Tetragonal Ta2MnIn from first principles

Ta2MnIn was modelled from Hf2MnIn (P4/mmm) by replacing Hf by Ta.

Structure relaxed by r2SCAN in the program VASP. Also run on that structure: the hybrid M06-SX (VASP). Relaxed separately: PBEsol (VASP) and the machine-learned potential PET-OMat-S.

Computing times, on virtual CPUs of a shared Intel Xeon server
Method | k-points | One run
r2SCAN (VASP) | 11×11×5 | not given
r2SCAN (GPAW) | 11×11×5 | 2.6 min on 2 CPUs
PBEsol (VASP) | 11×11×5 | not given
r2SCAN+SOC (VASP) | 11×11×5 | not given
SCAN (GPAW) | 11×11×5 | 2.9 min on 2 CPUs
HSE06 (VASP) | 6×6×3 | not given
M06-SX (VASP) | 12×12×6 | not given
RPA@PBEsol (VASP) | n/a | not given
PET-OMat-S | n/a | under 1 s on 1 CPU
One run is the wall time to compute the 4-atom cell from scratch, at fixed geometry with those k-points, plus any analysis of its bands, orbitals and charges, which differs between methods. M06-SX (VASP) takes its exact exchange from every second k-point along each axis. The RPA's time for a cell covers about twenty starts of its program, on the primitive cell and several k-meshes, which count as one run.

The properties listed below are for a state with no moment on Mn. The formation energy's elemental references include antiferromagnetic fcc Mn. The Fermi velocity is from interpolated bands, which at times puts it 10 to 20% too low. M06-SX tends to make a metal's bands too wide and its moments too large, so a GGA is often nearer to measurement. M06-SX is a screened hybrid meta-GGA of the Minnesota family, meant for both molecules and solids. The density of states is a broadened average over interpolated bands, and can be 20% or more from the value at the Fermi level itself.

The crystal is tetragonal (P4/mmm). Its primitive cell in POSCAR format:
Ta2MnIn
1.0
2.9506 0 0
0 2.9506 0
0 0 7.7965
Mn In Ta
1 1 2
Direct
0.5 0.5 0
0.5 0.5 0.5
0 0 0.2004
0 0 0.7996

Property | r2SCAN | M06-SX | PBEsol | PET-OMat-S
Formation energy (eV/atom) | 0.097 | n/a | 0.005 | 0.030
Volume per atom (Å³) | 16.97 | n/a | 16.61 | 17.25
Bulk modulus (GPa) | 170 | n/a | 174 | 155
Density of states at E_F (states/eV per atom) | 0.58 | 0.36 | 0.68 | n/a
Shear modulus (GPa) | 76 | n/a | 71 | 54
Debye temperature from elasticity (K) | 313 | n/a | 303 | 267
Highest phonon at Γ (cm⁻¹) | n/a | n/a | 234 | 227
Mean Fermi velocity (10⁵ m/s) | 3.7 | 6.4 | 3.7 | n/a

It has no band gap in r2SCAN, and the states at the Fermi level are mainly Ta d and Mn d. It has none in M06-SX either. With 15×15×7 k-points in place of 11×11×5, r2SCAN gives a mean Fermi velocity of 4.1 × 10⁵ m/s.

At 0 K, PBEsol finds no imaginary vibration at the zone centre. In r2SCAN it is unstable against its elements. The RPA's numerical error is about 5 meV per atom in a crystal with a clear gap and 15 in one without (40 in a magnetic metal), or at times three times that, so it doesn't resolve smaller differences. Its formation energies count from magnetic elements whose own energies can be 0.1 to 0.2 eV per atom off. In RPA@PBEsol (VASP), at the r2SCAN geometry and so with some strain energy, this crystal's formation energy from the elements is 0.006 eV/atom.